Relaxed structures: TiNi3Ge2

A uniaxial stress strained TiNi3Ge2 along [0001]. Positive strain is tensile. Indices refer to the conventional cell of the ordered crystal (P63/mmc). The atoms and the rest of the lattice relaxed, so that the only stress is the imposed one.

TiNi3Ge2 (P63/mmc), relaxed in PBEsol (Quantum ESPRESSO):
{"group": "P6_3/mmc", "cell": {"a": 3.996, "c": 10.767}, "sites": [["Ge", "4f", "1/3", "2/3", 0.6021], ["Ni", "2a", 0, 0, 0], ["Ni", "4f", "1/3", "2/3", 0.1302], ["Ti", "2b", 0, 0, 0.25]]}

TiNi3Ge2 (P63/mmc), -0.8% uniaxial strain along [0001], relaxed in r2SCAN (VASP):
{"group": "P6_3/mmc", "cell": {"a": 4.012, "c": 10.773}, "sites": [["Ge", "4f", "1/3", "2/3", 0.6016], ["Ni", "2a", 0, 0, 0], ["Ni", "4f", "1/3", "2/3", 0.1294], ["Ti", "2b", 0, 0, 0.25]]}

TiNi3Ge2 (P63/mmc), -0.8% uniaxial strain along [0001], relaxed in PBEsol (Quantum ESPRESSO):
{"group": "P6_3/mmc", "cell": {"a": 4.004, "c": 10.68}, "sites": [["Ge", "4f", "1/3", "2/3", 0.6027], ["Ni", "2a", 0, 0, 0], ["Ni", "4f", "1/3", "2/3", 0.1297], ["Ti", "2b", 0, 0, 0.25]]}

TiNi3Ge2 (P63/mmc), -1.6% uniaxial strain along [0001], relaxed in r2SCAN (VASP):
{"group": "P6_3/mmc", "cell": {"a": 4.02, "c": 10.686}, "sites": [["Ge", "4f", "1/3", "2/3", 0.6023], ["Ni", "2a", 0, 0, 0], ["Ni", "4f", "1/3", "2/3", 0.129], ["Ti", "2b", 0, 0, 0.25]]}

TiNi3Ge2 (P63/mmc), -1.6% uniaxial strain along [0001], relaxed in PBEsol (Quantum ESPRESSO):
{"group": "P6_3/mmc", "cell": {"a": 4.011, "c": 10.594}, "sites": [["Ge", "4f", "1/3", "2/3", 0.6034], ["Ni", "2a", 0, 0, 0], ["Ni", "4f", "1/3", "2/3", 0.1293], ["Ti", "2b", 0, 0, 0.25]]}

TiNi3Ge2 (P63/mmc), -2.4% uniaxial strain along [0001], relaxed in r2SCAN (VASP):
{"group": "P6_3/mmc", "cell": {"a": 4.028, "c": 10.599}, "sites": [["Ge", "4f", "1/3", "2/3", 0.603], ["Ni", "2a", 0, 0, 0], ["Ni", "4f", "1/3", "2/3", 0.1286], ["Ti", "2b", 0, 0, 0.25]]}

TiNi3Ge2 (P63/mmc), -2.4% uniaxial strain along [0001], relaxed in PBEsol (Quantum ESPRESSO):
{"group": "P6_3/mmc", "cell": {"a": 4.019, "c": 10.508}, "sites": [["Ge", "4f", "1/3", "2/3", 0.6041], ["Ni", "2a", 0, 0, 0], ["Ni", "4f", "1/3", "2/3", 0.1289], ["Ti", "2b", 0, 0, 0.25]]}

TiNi3Ge2 (P63/mmc), -2.4% uniaxial strain along [0001], other dimensions held, relaxed in r2SCAN (VASP):
{"group": "P6_3/mmc", "cell": {"a": 4.005, "c": 10.599}, "sites": [["Ge", "4f", "1/3", "2/3", 0.6026], ["Ni", "2a", 0, 0, 0], ["Ni", "4f", "1/3", "2/3", 0.129], ["Ti", "2b", 0, 0, 0.25]]}

TiNi3Ge2 (P63/mmc), -2.4% uniaxial strain along [0001], other dimensions held, relaxed in PBEsol (Quantum ESPRESSO):
{"group": "P6_3/mmc", "cell": {"a": 3.996, "c": 10.508}, "sites": [["Ge", "4f", "1/3", "2/3", 0.6039], ["Ni", "2a", 0, 0, 0], ["Ni", "4f", "1/3", "2/3", 0.1292], ["Ti", "2b", 0, 0, 0.25]]}
